Relaxed structures from a DFT study of B on O's site in SrTiO3 (Pm-3m)

They can include metastable forms and reference structures, such as a clean host or a free molecule. Learned potentials proposed many of the starting structures, and made any amorphous part.

A periodic cell (BO35Sr12Ti12, charge -3), relaxed in r2SCAN:
60
Lattice="3.9067 7.8133 3.9067 3.9067 3.9067 -7.8133 -3.9067 7.8133 -3.9067" pbc="T T T"
Sr 0.013 11.744 -11.69
O 1.847 11.686 -9.667
Sr -0.021 11.743 -7.868
O 1.848 5.999 -7.849
O 1.953 9.659 -7.813
O 2.048 13.809 -7.78
Sr 3.915 15.665 -7.78
O -1.734 7.836 -5.972
O 2.177 11.738 -5.952
Ti 1.944 5.909 -5.865
B 3.908 6.036 -5.866
O 3.913 9.541 -5.876
Ti 1.93 9.755 -5.859
O 0.015 10.031 -5.942
O -0.009 13.47 -5.941
Ti 1.967 13.691 -5.904
O 3.905 13.896 -5.865
O 1.643 7.876 -5.75
Ti -1.933 9.781 -5.83
O 5.638 11.742 -5.765
Ti 5.845 13.689 -5.82
O 3.899 17.412 -5.839
O 1.752 15.631 -5.746
O -1.757 9.665 -3.957
Sr 0.027 11.747 -3.964
O 1.911 2.063 -3.914
O 1.774 5.756 -3.86
O -1.964 5.973 -3.899
Sr -0.011 7.803 -3.863
Sr 3.929 7.862 -3.873
O 5.867 9.662 -3.913
O 1.943 9.891 -3.917
Sr 3.882 11.729 -3.911
O 1.893 13.586 -3.913
Sr 3.891 15.661 -3.931
O -1.768 3.912 -2.072
O 5.954 11.686 -2.071
O -1.619 11.781 -2.062
Ti 1.953 5.871 -1.989
O 2.18 7.807 -2.047
Ti -1.942 9.814 -1.955
Ti 5.837 9.807 -1.958
O 3.902 9.969 -1.977
O 3.791 13.421 -1.982
Ti 1.954 13.684 -1.972
Ti -1.94 5.902 -1.948
O -0.002 6.046 -1.885
O 0.102 9.497 -1.904
Ti 1.933 9.778 -1.935
O 1.689 11.729 -1.858
O -0.014 13.952 -1.941
O 1.772 3.914 -1.849
Sr -0.02 3.952 -0.048
O 1.987 5.984 0.001
Sr 0.029 7.82 0.015
Sr 3.909 7.839 0.023
O 2.02 9.676 0.004
Sr 3.889 11.714 -0.009
Ti 1.989 5.844 1.941
O 3.926 9.586 2.036

A periodic cell (BO35Sr12Ti12, charge -1, atomic moments summing to 1.2 μB), relaxed in r2SCAN:
60
Lattice="3.9067 7.8133 3.9067 3.9067 3.9067 -7.8133 -3.9067 7.8133 -3.9067" pbc="T T T"
O -0.007 10.005 -9.762
Sr 3.893 7.85 -7.81
O 1.939 9.754 -7.812
O 2.028 13.727 -7.798
Sr 3.917 15.646 -7.801
Sr 0.005 11.665 -7.737
B 3.9 5.748 -5.856
Ti 1.828 5.818 -5.851
O -0.117 6.187 -5.915
O 5.745 7.847 -5.911
O -0.006 9.628 -5.886
Ti 1.951 9.733 -5.86
O 3.912 9.925 -5.881
O 1.8 11.741 -5.882
O 3.906 13.514 -5.867
Ti 1.967 13.673 -5.898
O 5.672 15.646 -5.894
O 2.073 7.852 -5.812
Ti -1.961 9.759 -5.843
Ti 5.854 13.683 -5.829
O 2.138 15.648 -5.828
Sr 3.877 11.714 -3.95
O 1.935 2.011 -3.904
Sr -0.021 3.887 -3.853
O 1.824 5.826 -3.895
O -1.96 5.911 -3.9
Sr 0.013 7.819 -3.926
Sr 3.919 7.841 -3.904
O -1.844 9.73 -3.917
O 1.974 9.825 -3.91
O 5.858 9.759 -3.911
Sr 0.017 11.73 -3.919
O 1.892 13.663 -3.921
O 5.779 13.706 -3.925
Sr 3.9 15.654 -3.929
Ti -1.938 5.89 -1.957
Ti 1.951 5.864 -1.968
O 3.891 6.035 -2.03
O 1.775 7.826 -1.99
O 3.929 9.559 -1.957
Ti -1.847 9.755 -1.964
Ti 5.851 9.78 -1.952
O 5.564 11.718 -1.986
Ti 1.943 13.677 -1.979
O 1.712 15.667 -1.995
O -0.001 2.162 -1.879
O 2.115 3.925 -1.908
O -0.011 5.678 -1.915
O -1.679 7.811 -1.916
Ti 1.983 9.783 -1.942
O 0.128 10.031 -1.909
O 2.21 11.756 -1.928
O -0.006 13.507 -1.941
Sr -0.008 15.582 -0.07
O 1.978 5.919 -0.009
Sr 0.042 7.813 0.014
Sr 3.9 7.807 -0.022
O 2.016 9.756 0.009
Ti 1.958 5.844 1.943
O 2.118 7.828 1.966

A periodic cell (BO35Sr12Ti12, charge +1), relaxed in r2SCAN:
60
Lattice="3.9067 7.8133 3.9067 3.9067 3.9067 -7.8133 -3.9067 7.8133 -3.9067" pbc="T T T"
Ti 1.943 9.646 -9.766
O 1.023 12.211 -9.748
O 1.954 9.909 -7.858
O 2.049 5.858 -7.804
O -1.938 9.747 -7.79
Sr 3.932 11.712 -7.767
O 2.055 13.749 -7.814
Sr 3.94 15.664 -7.749
Sr -0.113 11.594 -7.601
Ti 1.927 5.882 -5.87
O 1.876 7.828 -5.928
O 3.931 9.606 -5.881
O 0.017 13.511 -5.86
Ti 5.852 13.635 -5.857
Ti 1.961 13.709 -5.897
B 4.082 5.444 -5.836
O -1.83 7.821 -5.834
Ti -1.982 9.74 -5.841
Ti 1.977 9.784 -5.849
O 0.014 9.864 -5.818
O 2.112 11.725 -5.848
O 5.708 11.733 -5.835
O 3.948 13.845 -5.802
O 1.815 15.608 -5.831
O 3.918 17.391 -5.835
Sr 0.061 7.804 -3.998
Sr 0.078 11.788 -3.967
O 2.023 5.895 -3.934
O -2.015 5.978 -3.862
Sr 3.939 7.854 -3.865
O 5.877 9.741 -3.92
O -1.936 9.848 -3.888
O 1.988 9.774 -3.91
Sr 3.897 11.717 -3.886
O 1.976 13.656 -3.884
Sr 3.859 15.627 -3.883
O 1.785 3.932 -1.983
Ti 1.95 5.898 -1.966
O -0.044 6.14 -1.998
O 2.184 7.79 -1.951
O 0.075 9.361 -1.971
Ti 5.878 9.808 -1.951
Ti -1.702 9.971 -1.98
O -1.653 11.794 -1.966
Ti 1.952 13.655 -1.975
O -0.013 13.853 -2.027
O -1.754 3.935 -1.949
Ti 1.997 9.743 -1.942
O 3.89 9.854 -1.943
O 5.847 11.643 -1.942
O 1.741 11.7 -1.898
O 3.854 13.492 -1.929
Sr 0.03 3.935 -0.028
O 1.917 5.874 -0.019
Sr 3.945 7.82 -0.035
O 1.949 9.761 0.018
Sr 3.933 11.69 -0.027
Ti 1.957 5.89 1.924
O 3.911 9.629 1.944
Sr 3.819 7.701 3.719

A periodic cell (BO35Sr12Ti12, charge +3), relaxed in r2SCAN:
60
Lattice="3.9067 7.8133 3.9067 3.9067 3.9067 -7.8133 -3.9067 7.8133 -3.9067" pbc="T T T"
O 1.923 11.734 -9.785
O 0.007 9.713 -9.698
O 1.16 13.669 -8.004
O 2.075 9.733 -7.847
Sr 0.036 11.315 -7.715
O 3.867 13.674 -6.108
Ti 1.866 5.854 -5.991
O 1.908 11.748 -5.96
O 1.921 15.608 -5.982
O 2.018 3.921 -5.868
O 2.03 7.791 -5.871
O 5.803 7.808 -5.864
Ti -2.007 9.745 -5.889
O 0.002 9.68 -5.885
Ti 1.977 9.738 -5.859
O 3.902 9.836 -5.765
Ti 1.909 13.679 -5.75
O 0.044 5.862 -5.609
O 0.004 13.691 -5.516
B 3.851 5.852 -4.767
O 2.67 5.857 -4.046
Sr 3.915 15.629 -3.952
Sr 0.007 7.845 -3.936
O -1.99 9.792 -3.901
O 1.866 9.816 -3.911
O 5.96 9.811 -3.937
Sr 0.013 11.7 -3.913
Sr 3.901 11.725 -3.95
O 2.198 13.682 -3.923
O 5.791 13.667 -3.924
Sr 3.928 8.201 -3.807
O 0.042 5.857 -2.212
O 1.99 3.913 -2.053
O 1.959 7.809 -2.057
Ti -1.879 9.767 -2.053
O -0.005 13.674 -2.13
Ti -1.873 5.855 -1.994
Ti 1.982 9.803 -1.951
O 3.908 9.844 -2.01
Ti 5.929 9.79 -1.958
O 1.922 11.735 -1.981
O 1.935 15.612 -1.952
O -0.003 1.954 -1.926
Ti 2.036 5.866 -1.871
Ti 1.92 13.677 -1.914
O -0.052 9.772 -1.776
Sr -0.014 3.922 -0.057
O 1.757 5.851 -0.038
Sr 0.016 7.766 0.006
Sr 3.913 7.855 0.023
O 5.815 9.7 -0.019
O 2.056 9.758 -0.036
Sr 3.911 11.671 -0.01
Sr 0.019 11.774 0.02
O 1.795 13.67 -0.025
O 1.958 7.825 1.908
Ti 1.913 9.763 1.857
O 1.963 11.708 1.918
Ti 1.96 5.861 1.955
Sr 3.896 7.787 3.867

A periodic cell (BO35Sr12Ti12, charge -2, atomic moments summing to 0.6 μB), relaxed in r2SCAN:
60
Lattice="3.9067 7.8133 3.9067 3.9067 3.9067 -7.8133 -3.9067 7.8133 -3.9067" pbc="T T T"
O 1.904 11.684 -9.647
Sr 3.906 3.923 -7.79
O 1.893 6.004 -7.838
O 1.961 9.651 -7.809
Sr 0.009 11.73 -7.848
O 2.011 13.82 -7.793
Sr 3.927 15.658 -7.782
O -1.754 7.843 -5.965
O 2.154 11.735 -5.966
Ti 1.904 5.906 -5.851
B 3.912 6.022 -5.866
O 3.918 9.548 -5.864
Ti 1.94 9.748 -5.854
Ti -1.939 9.785 -5.851
O 0.008 10.009 -5.908
O -0.002 13.496 -5.912
Ti 1.969 13.69 -5.898
O 3.913 13.866 -5.87
O 5.667 11.739 -5.756
Ti 5.862 13.686 -5.827
O 3.906 17.449 -5.839
O 1.641 7.874 -5.743
O 1.788 15.633 -5.747
Sr 0.043 11.752 -3.964
O 1.923 2.067 -3.904
O 1.868 5.753 -3.897
O -1.965 5.978 -3.904
Sr -0.013 7.821 -3.859
Sr 3.934 7.873 -3.865
O -1.836 9.668 -3.921
O 5.883 9.652 -3.912
O 1.945 9.897 -3.91
Sr 3.888 11.731 -3.914
O 1.91 13.583 -3.917
Sr 3.894 15.654 -3.927
O -1.788 3.912 -2.074
O 2.152 7.801 -2.06
O 5.914 11.683 -2.08
O -1.61 11.783 -2.069
Ti 1.97 5.875 -1.973
Ti -1.894 9.817 -1.968
Ti 5.852 9.813 -1.957
O 3.904 9.928 -1.976
O 3.802 13.46 -2.003
Ti 1.945 13.69 -1.97
O -0.004 13.941 -1.957
O 1.797 3.915 -1.851
Ti -1.934 5.905 -1.948
O 0.015 5.999 -1.934
O 0.102 9.533 -1.873
Ti 1.955 9.784 -1.934
O 1.733 11.73 -1.847
Sr -0.011 3.966 -0.053
O 1.974 5.984 -0.008
Sr 0.035 7.809 0.013
Sr 3.918 7.839 0.011
O 2.028 9.669 0.007
Sr 3.902 11.725 -0.007
Ti 1.989 5.844 1.947
O 3.928 9.608 2.016

A periodic cell (BO35Sr12Ti12, atomic moments summing to 2.1 μB), relaxed in r2SCAN:
60
Lattice="3.9067 7.8133 3.9067 3.9067 3.9067 -7.8133 -3.9067 7.8133 -3.9067" pbc="T T T"
O -0.012 9.992 -9.763
O 1.943 9.781 -7.812
O 2.033 13.708 -7.809
Sr 3.926 15.645 -7.785
Sr 0.001 11.656 -7.726
B 3.904 5.714 -5.856
Ti 1.797 5.851 -5.87
O -0.07 6.133 -5.882
O 5.739 7.84 -5.875
O 0.002 9.632 -5.879
Ti 1.952 9.741 -5.859
O 3.916 9.922 -5.882
O 1.81 11.741 -5.863
O 3.906 13.533 -5.86
Ti 1.964 13.678 -5.884
O 2.119 15.655 -5.852
O 5.69 15.655 -5.865
O 2.083 7.842 -5.847
Ti -1.964 9.755 -5.837
Ti 5.856 13.68 -5.844
Sr 3.881 11.707 -3.956
O 1.941 1.989 -3.904
Sr -0.016 3.896 -3.857
O -1.964 5.89 -3.904
O 1.849 5.865 -3.902
Sr 0.009 7.823 -3.912
Sr 3.916 7.838 -3.899
O -1.865 9.764 -3.913
O 1.978 9.795 -3.908
O 5.854 9.786 -3.91
Sr 0.013 11.735 -3.937
O 1.916 13.684 -3.915
O 5.786 13.691 -3.914
Sr 3.887 15.653 -3.934
Ti -1.943 5.889 -1.957
Ti 1.952 5.866 -1.974
O 3.901 6.026 -2.011
O 1.787 7.833 -1.957
O 3.911 9.582 -1.951
O 0.075 10.007 -1.953
O 5.579 11.735 -1.964
Ti 1.923 13.663 -1.975
O 1.75 15.654 -1.977
O -0.006 2.137 -1.903
O 2.099 3.924 -1.937
O -0.01 5.702 -1.925
O -1.697 7.83 -1.936
Ti -1.805 9.769 -1.948
Ti 2.002 9.774 -1.945
Ti 5.862 9.793 -1.949
O 2.174 11.75 -1.949
O 0.003 13.519 -1.942
Sr -0.009 15.568 -0.082
Sr -0.006 3.938 -0.011
O 1.976 5.888 -0.007
Sr 0.036 7.802 0.023
Sr 3.903 7.809 -0.014
O 1.979 9.787 0.003
Ti 1.945 5.843 1.941
O 2.108 7.832 1.944

A periodic cell (BO35Sr12Ti12, charge +2, atomic moments summing to 0.8 μB), relaxed in r2SCAN:
60
Lattice="3.9067 7.8133 3.9067 3.9067 3.9067 -7.8133 -3.9067 7.8133 -3.9067" pbc="T T T"
O 0.994 12.199 -9.743
O 1.954 9.899 -7.855
O 2.025 5.857 -7.8
O -1.936 9.76 -7.789
Sr 3.944 11.711 -7.764
O 2.041 13.726 -7.831
Sr 3.942 15.667 -7.753
Sr -0.103 11.587 -7.557
O 2.002 3.862 -5.858
Ti 1.863 5.891 -5.876
O 1.909 7.805 -5.915
O 3.929 9.62 -5.878
O 0.022 13.537 -5.856
Ti 5.847 13.636 -5.868
Ti 1.954 13.718 -5.888
B 4.057 5.385 -5.841
O -1.848 7.816 -5.849
Ti -1.991 9.736 -5.834
O 0.021 9.833 -5.807
Ti 1.972 9.8 -5.85
O 2.095 11.721 -5.85
O 5.729 11.729 -5.846
O 3.946 13.827 -5.821
O 1.833 15.613 -5.843
O 3.918 17.411 -5.835
Sr 0.054 7.812 -3.996
Sr 0.064 11.79 -3.966
Sr 0.035 3.882 -3.916
O 2.013 5.885 -3.932
O -2.013 5.98 -3.865
Sr 3.928 7.861 -3.863
O 5.881 9.746 -3.922
O -1.94 9.809 -3.868
O 1.999 9.775 -3.906
Sr 3.901 11.724 -3.903
O 1.985 13.658 -3.892
Sr 3.856 15.631 -3.89
O -1.767 3.934 -1.952
O 1.811 3.928 -1.959
Ti -1.955 5.734 -1.954
Ti 1.944 5.903 -1.966
O -0.041 6.134 -1.993
O 0.068 9.413 -1.973
Ti 2.036 9.762 -1.95
Ti 5.905 9.814 -1.951
Ti -1.673 9.959 -1.963
O -1.714 11.768 -1.97
Ti 1.928 13.654 -1.979
O -0.01 13.811 -2.03
O 2.168 7.805 -1.948
O 3.912 9.875 -1.942
O 1.77 11.706 -1.907
O 3.864 13.515 -1.921
Sr 0.021 3.933 -0.03
O 1.92 5.875 -0.016
Sr 3.946 7.822 -0.038
O 1.958 9.769 0.017
Ti 1.939 5.888 1.922
O 3.911 9.647 1.956
Sr 3.824 7.689 3.68

A periodic cell (BO35Sr12Ti12, charge +5), relaxed in r2SCAN:
60
Lattice="3.9067 7.8133 3.9067 3.9067 3.9067 -7.8133 -3.9067 7.8133 -3.9067" pbc="T T T"
O 1.797 11.763 -9.749
O 2.019 9.706 -7.868
Sr -0.001 11.274 -7.917
O 1.211 13.679 -7.888
O 2.003 5.853 -7.78
Sr 0.035 7.809 -7.828
O 3.913 13.677 -6.059
O 1.926 11.749 -5.973
O 1.929 15.606 -5.97
Ti 1.835 5.856 -5.932
O -0.007 9.701 -5.907
Ti -1.971 9.759 -5.924
Ti 1.961 9.81 -5.907
O 3.9 9.879 -5.869
O 0.005 13.673 -5.854
O 3.91 17.461 -5.872
O 2.131 3.948 -5.829
O 2.115 7.755 -5.829
O 5.688 7.776 -5.849
Ti 2.108 13.684 -5.767
O 0.063 5.848 -5.701
O 2.686 5.855 -3.951
Sr -0.032 7.884 -3.969
Sr 3.891 8.254 -4.017
O 5.921 9.821 -3.963
Sr 0.009 11.721 -3.989
O 2.103 13.673 -3.951
O -2.031 9.77 -3.872
O 1.868 9.83 -3.942
Sr 3.939 11.733 -3.937
B 3.912 5.861 -3.325
O -0.002 5.901 -2.191
O -0.016 13.637 -2.109
O 1.934 3.912 -2.042
Ti -1.981 5.84 -2.018
O 1.944 7.816 -2.048
Ti 5.881 9.734 -2
Ti -1.845 9.776 -2.029
Ti 2.004 9.79 -1.997
O 3.92 9.848 -2.05
O 1.936 11.731 -1.985
O 1.949 15.601 -1.98
Ti 1.815 5.875 -1.896
Ti 1.879 13.674 -1.933
O -0.068 9.777 -1.823
Sr -0.036 3.938 -0.085
O 1.856 5.847 -0.072
Sr 3.923 7.829 -0.057
O 2.042 9.757 -0.052
Sr 0.02 7.787 0
O 5.815 9.699 -0.048
Sr 3.89 11.648 -0.045
Sr 0.038 11.768 -0.02
O 1.844 13.683 -0.045
Ti 2.029 9.764 1.846
Ti 1.951 5.887 1.931
O 1.967 7.815 1.891
O 3.915 9.737 1.939
O 1.998 11.706 1.9
Sr 3.887 7.768 3.804

A periodic cell (BO35Sr12Ti12, charge +4, atomic moments summing to 0.6 μB), relaxed in r2SCAN:
60
Lattice="3.9067 7.8133 3.9067 3.9067 3.9067 -7.8133 -3.9067 7.8133 -3.9067" pbc="T T T"
O 1.872 11.758 -9.756
O 0.014 9.693 -9.705
O 1.135 13.669 -8.023
O 2.066 9.717 -7.84
Sr 3.936 15.683 -7.782
Sr 0.047 11.28 -7.705
O 3.863 13.682 -6.099
Ti 1.796 5.853 -6.011
O 1.915 11.742 -5.957
O 1.919 15.616 -5.972
Ti -2.013 9.74 -5.892
O 0.012 9.653 -5.879
Ti 1.978 9.736 -5.853
O 2.111 3.956 -5.847
O 2.097 7.754 -5.848
O 5.759 7.785 -5.836
O 3.904 9.842 -5.769
Ti 5.85 9.763 -5.848
O 0.033 5.85 -5.655
Ti 1.912 13.681 -5.729
O 0.003 13.685 -5.557
B 3.798 5.853 -4.602
O 2.601 5.858 -4.026
Sr 3.883 11.729 -3.967
Sr 3.894 15.629 -3.963
Sr 0.016 7.843 -3.937
O -1.993 9.785 -3.887
O 1.884 9.812 -3.91
O 5.954 9.823 -3.93
Sr 0.025 11.699 -3.931
O 2.172 13.678 -3.921
O 5.791 13.671 -3.928
Sr 3.939 8.238 -3.792
O 0.041 5.881 -2.185
Ti -1.817 9.765 -2.063
O -0.019 13.663 -2.113
O 1.985 3.909 -2.036
Ti -1.879 5.85 -1.985
O 1.981 7.82 -2.034
Ti 5.942 9.796 -1.954
O 3.924 9.896 -2.008
O 1.909 11.738 -1.977
O 1.93 15.606 -1.96
O -0.003 1.948 -1.924
Ti 2.014 9.811 -1.948
Ti 1.878 13.676 -1.91
Ti 2.023 5.871 -1.841
O -0.042 9.764 -1.8
Sr -0.018 3.939 -0.081
O 1.775 5.84 -0.024
Sr 0.02 7.758 0.02
Sr 3.913 7.856 0.015
O 5.824 9.712 -0.018
O 2.051 9.765 -0.037
Sr 3.907 11.67 0.01
O 1.818 13.686 -0.025
O 1.953 7.822 1.907
Ti 1.91 9.757 1.853
O 1.978 11.715 1.912
Sr 3.891 7.772 3.839

A periodic cell (BO77Sr26Ti26, charge +5), relaxed in r2SCAN:
130
Lattice="11.72 3.9067 0 0 11.72 -3.9067 3.9067 0 11.72" pbc="T T T"
O 2.03 7.812 -1.973
Ti 1.991 9.734 -1.966
Ti 5.884 9.771 -1.957
Ti 9.772 9.75 -1.97
O 3.9 9.856 -1.987
O 5.891 11.737 -1.967
O 9.707 11.711 -1.986
Ti 9.786 13.616 -1.976
O 7.825 13.745 -2.026
O 5.829 7.814 -1.948
O 7.813 9.735 -1.921
O 1.771 11.774 -1.874
O 11.72 13.545 -1.936
Sr 11.732 7.901 -0.062
Sr 11.726 15.151 -0.055
O 5.752 1.975 0.027
Sr 3.913 3.918 -0.028
Sr 7.797 3.861 -0.033
O 1.908 5.852 0.007
O 6.015 5.856 0.029
Sr 3.909 7.83 0.006
Sr 7.79 7.864 -0.026
O 2.003 9.716 0.007
O 5.828 9.768 0.003
O 9.81 9.755 -0.003
Sr 3.981 11.631 0.013
Sr 7.831 11.699 -0.005
Sr 11.726 11.663 -0.008
O 9.699 13.628 -0.004
O 1.836 1.954 0.098
O 9.825 5.854 0.08
Ti 2.065 1.955 1.922
O 3.907 5.779 1.862
Ti 1.944 5.919 1.936
Ti 9.655 5.863 1.937
O 7.831 9.663 1.912
Ti 9.742 9.821 1.937
O 11.716 13.599 1.941
Ti 5.943 1.955 1.956
O 1.782 3.855 2.029
O 5.872 3.91 1.972
O 9.956 3.971 2.024
Ti 5.78 5.859 1.997
O 2.041 7.814 1.964
O 5.834 7.792 1.953
O 9.973 7.75 2.009
Ti 1.991 9.774 1.971
O 3.921 9.798 2.009
Ti 5.867 9.76 1.959
O 11.729 9.904 1.98
O 5.902 11.713 1.969
O 9.682 11.717 1.953
Ti 9.768 13.681 1.976
O 3.842 1.953 2.15
O 7.889 5.867 2.191
Sr 11.723 8.287 3.845
O 5.967 1.935 3.905
Sr 7.786 3.826 3.931
Sr 3.939 3.982 3.933
O 2.037 5.903 3.911
O 5.746 5.874 3.91
O 10.512 5.86 3.888
O 12.925 5.861 3.883
Sr 3.896 7.84 3.934
Sr 7.76 7.904 3.938
O 5.911 9.764 3.918
O 9.722 9.81 3.904
Sr 3.95 11.665 3.943
Sr 7.82 11.719 3.925
Sr 11.713 11.8 3.923
O 9.784 13.685 3.918
O 13.635 13.695 3.916
B 11.72 5.86 4.522
O 3.895 1.928 5.637
O 7.835 5.846 5.63
O 1.941 0.017 5.808
Ti 5.922 1.946 5.836
O 9.786 3.92 5.809
O 9.769 7.789 5.807
O 13.688 7.786 5.799
O 3.909 9.777 5.837
O 11.728 9.808 5.84
O 7.805 1.989 5.939
O 5.845 3.901 5.857
Ti 5.819 5.86 5.872
O 11.723 5.86 5.89
O 5.88 7.81 5.89
Ti 5.862 9.76 5.867
O 7.816 9.765 5.907
Ti 9.743 9.782 5.872
Ti 13.676 9.785 5.878
O 5.865 11.729 5.879
O 9.74 11.73 5.885
O 13.693 11.73 5.894
Ti 9.75 13.676 5.882
O 11.704 13.663 5.92
Ti 13.668 13.67 5.869
O 3.922 5.864 5.952
Ti 9.624 5.869 5.993
Ti 13.825 5.864 5.983
O 5.754 1.955 7.814
Sr 11.717 3.874 7.848
O 6.003 5.838 7.807
O 9.683 5.86 7.802
O 13.77 5.864 7.8
Sr 3.918 7.811 7.82
Sr 11.715 7.851 7.832
O 9.799 9.742 7.81
O 13.636 9.719 7.811
O 5.837 9.798 7.83
Sr 3.921 11.629 7.757
Sr 7.84 11.693 7.779
Sr 11.719 11.701 7.795
O 13.708 13.719 7.823
Sr 7.794 3.868 7.871
Sr 3.947 3.956 7.852
Sr 7.8 7.859 7.856
Ti 5.833 1.941 9.721
O 3.926 5.898 9.71
O 11.749 5.886 9.71
O 3.893 1.944 9.809
O 7.772 1.975 9.766
O 5.844 3.906 9.786
O 9.79 3.915 9.77
O 13.657 3.924 9.774
Ti 5.896 5.858 9.763
Ti 13.693 5.854 9.805
O 13.697 7.805 9.784
O 7.846 5.828 9.877
Ti 9.781 5.864 9.859

A periodic cell (BO35Sr12Ti12, charge +5), relaxed in HSE06:
60
Lattice="3.9067 7.8133 3.9067 3.9067 3.9067 -7.8133 -3.9067 7.8133 -3.9067" pbc="T T T"
O 1.814 11.761 -9.756
O 2.011 9.715 -7.87
Sr 0.001 11.278 -7.923
O 1.206 13.675 -7.891
O 1.998 5.854 -7.778
Sr 0.035 7.81 -7.827
O 1.93 11.741 -5.958
O 3.898 13.677 -6.045
O 1.932 15.615 -5.961
Ti 1.824 5.855 -5.947
O 5.703 7.774 -5.855
O -0.008 9.707 -5.906
Ti -1.974 9.76 -5.933
Ti 1.959 9.816 -5.907
O 3.9 9.868 -5.874
O 0.007 13.673 -5.878
O 3.912 17.473 -5.878
O 2.122 3.949 -5.836
O 2.106 7.75 -5.836
Ti 2.105 13.684 -5.755
O 0.067 5.849 -5.714
O 2.697 5.854 -3.958
Sr -0.028 7.88 -3.97
Sr 3.89 8.249 -4.029
O 5.911 9.816 -3.964
Sr 0.009 11.718 -3.982
O 2.082 13.675 -3.959
O -2.032 9.77 -3.867
O 1.879 9.822 -3.938
Sr 3.936 11.733 -3.938
B 3.914 5.858 -3.338
O 0.011 5.897 -2.175
O -0.016 13.64 -2.088
O 1.936 3.905 -2.031
Ti -1.984 5.832 -2.019
O 1.946 7.82 -2.04
Ti 5.883 9.727 -2.001
Ti -1.831 9.776 -2.042
Ti 2.015 9.795 -1.996
O 3.918 9.839 -2.045
O 1.939 11.73 -1.985
O 1.947 15.599 -1.976
Ti 1.818 5.88 -1.884
Ti 1.865 13.674 -1.924
O -0.072 9.777 -1.832
Sr -0.038 3.942 -0.078
O 1.871 5.85 -0.079
Sr 3.921 7.83 -0.052
Sr 0.018 7.788 0
O 5.822 9.707 -0.045
O 2.032 9.759 -0.044
Sr 3.891 11.656 -0.045
Sr 0.036 11.76 -0.021
O 1.854 13.681 -0.048
Ti 2.035 9.764 1.837
Ti 1.943 5.894 1.938
O 1.967 7.813 1.896
O 3.909 9.741 1.934
O 1.994 11.708 1.903
Sr 3.888 7.774 3.812

A periodic cell (BO35Sr12Ti12, charge +3), relaxed in HSE06:
60
Lattice="3.9067 7.8133 3.9067 3.9067 3.9067 -7.8133 -3.9067 7.8133 -3.9067" pbc="T T T"
O -0.001 9.724 -9.713
O 1.144 13.67 -8.064
O 2.06 9.744 -7.849
Sr 3.922 15.676 -7.791
Sr 0.038 11.335 -7.696
O 3.871 13.68 -6.08
Ti 1.851 5.853 -6.009
O 1.922 15.604 -5.957
O 1.997 3.911 -5.884
O 1.998 7.801 -5.885
O 5.827 7.817 -5.88
Ti -2.008 9.745 -5.895
O 0.002 9.699 -5.878
Ti 1.974 9.729 -5.854
O 1.923 11.752 -5.946
O 3.9 9.812 -5.784
Ti 5.869 9.764 -5.839
Ti 1.911 13.676 -5.715
O 0.041 5.857 -5.647
O 0.005 13.682 -5.548
B 3.846 5.854 -4.818
O 2.677 5.858 -4.099
Sr 3.898 11.718 -3.952
Sr 0.015 7.845 -3.937
O -1.984 9.787 -3.906
O 1.883 9.806 -3.909
O 5.938 9.796 -3.933
Sr 0.016 11.691 -3.913
O 2.155 13.676 -3.917
O 5.803 13.668 -3.929
Sr 3.915 15.637 -3.945
Sr 3.924 8.184 -3.789
O 0.037 5.859 -2.191
Ti -1.863 9.765 -2.074
O -0.006 13.682 -2.097
O 1.981 3.918 -2.036
Ti -1.859 5.856 -1.982
O -1.968 7.818 -1.984
O 1.964 7.806 -2.037
O 3.9 9.835 -1.993
O 1.921 11.732 -1.971
O 1.943 15.613 -1.954
O 0.004 1.95 -1.936
Ti 2.004 9.807 -1.949
Ti 5.94 9.796 -1.95
Ti 1.902 13.68 -1.888
Ti 2.038 5.867 -1.837
O -0.055 9.768 -1.803
Sr -0.012 3.924 -0.048
O 1.786 5.858 -0.035
Sr 0.012 7.768 0.009
Sr 3.911 7.855 0.021
O 5.823 9.718 -0.016
O 2.035 9.758 -0.033
Sr 3.912 11.678 -0.002
O 1.82 13.668 -0.024
Ti 1.909 9.763 1.847
O 1.953 7.824 1.915
O 1.966 11.709 1.918
Sr 3.899 7.792 3.878

A periodic cell (BO35Sr12Ti12, charge +4, net moment 1 μB), relaxed in HSE06:
60
Lattice="3.9067 7.8133 3.9067 3.9067 3.9067 -7.8133 -3.9067 7.8133 -3.9067" pbc="T T T"
O 1.823 11.756 -9.741
O 2.024 9.708 -7.853
Sr -0.006 11.258 -7.926
O 1.201 13.672 -7.89
O 1.979 5.856 -7.782
Sr 0.039 7.818 -7.831
Ti -1.979 9.756 -5.961
O 1.922 11.746 -5.961
O 3.901 13.667 -6.044
O 1.942 15.592 -5.957
Ti 1.828 5.856 -5.949
O 5.692 7.778 -5.855
O 0.001 9.696 -5.895
Ti 1.959 9.824 -5.913
Ti 5.859 9.801 -5.858
O 3.891 9.879 -5.873
O 0.008 13.675 -5.874
O 3.967 17.458 -5.885
O 2.136 3.966 -5.835
O 2.124 7.74 -5.829
Ti 2.106 13.698 -5.758
O 0.069 5.852 -5.715
O 2.7 5.851 -3.954
Sr -0.033 7.885 -3.966
Sr 3.898 8.266 -4.016
O 5.927 9.827 -4.013
Sr 0.001 11.71 -3.984
O 2.096 13.673 -3.957
O 1.865 9.826 -3.944
Sr 3.935 11.732 -3.947
O -2.052 9.761 -3.845
B 3.913 5.856 -3.334
O 0.024 5.89 -2.197
O -0.01 13.645 -2.112
O 1.945 3.904 -2.021
Ti -2.009 5.829 -2.026
O 1.942 7.822 -2.043
Ti 5.877 9.742 -2.01
Ti -1.837 9.776 -2.034
Ti 2.029 9.794 -1.999
O 3.871 9.853 -2.037
O 1.927 11.738 -1.989
O 1.947 15.592 -1.96
Ti 1.813 5.877 -1.885
Ti 1.867 13.671 -1.931
O -0.081 9.785 -1.822
Sr -0.034 3.944 -0.084
O 1.863 5.854 -0.086
Sr 3.917 7.834 -0.056
O 1.868 13.672 -0.054
Sr 0.02 7.783 -0.006
O 5.81 9.696 0.01
O 2.017 9.77 -0.039
Sr 3.882 11.657 -0.042
Sr 0.036 11.764 -0.022
Ti 2.037 9.762 1.833
O 1.969 7.821 1.877
O 2.01 11.698 1.906
O 3.903 9.734 1.954
Sr 3.891 7.774 3.803
